Relaxed structures: TlBiSe2

In TlBiSe2, every Tl atom was replaced by Li or Na. Each began in the structure of TlBiSe2, and the atoms and the lattice relaxed within its symmetry.

TlBiSe2 (R-3m), relaxed in PBE (GPAW):
{"group": "R-3m", "cell": {"a": 4.313, "c": 22.83}, "sites": [["Bi", "3a", 0, 0, 0], ["Se", "6c", 0, 0, 0.2609], ["Tl", "3b", 0, 0, 0.5]]}

TlBiSe2 (R-3m), relaxed in PW91 (SIESTA):
{"group": "R-3m", "cell": {"a": 4.34, "c": 22.88}, "sites": [["Bi", "3a", 0, 0, 0], ["Se", "6c", 0, 0, 0.2608], ["Tl", "3b", 0, 0, 0.5]]}

LiBiSe2 (R-3m), relaxed in r2SCAN (VASP):
{"group": "R-3m", "cell": {"a": 4.114, "c": 19.812}, "sites": [["Bi", "3a", 0, 0, 0], ["Li", "3b", 0, 0, 0.5], ["Se", "6c", 0, 0, 0.2453]]}

NaBiSe2 (R-3m), relaxed in PW91 (SIESTA):
{"group": "R-3m", "cell": {"a": 4.252, "c": 21.38}, "sites": [["Bi", "3a", 0, 0, 0], ["Na", "3b", 0, 0, 0.5], ["Se", "6c", 0, 0, 0.2532]]}
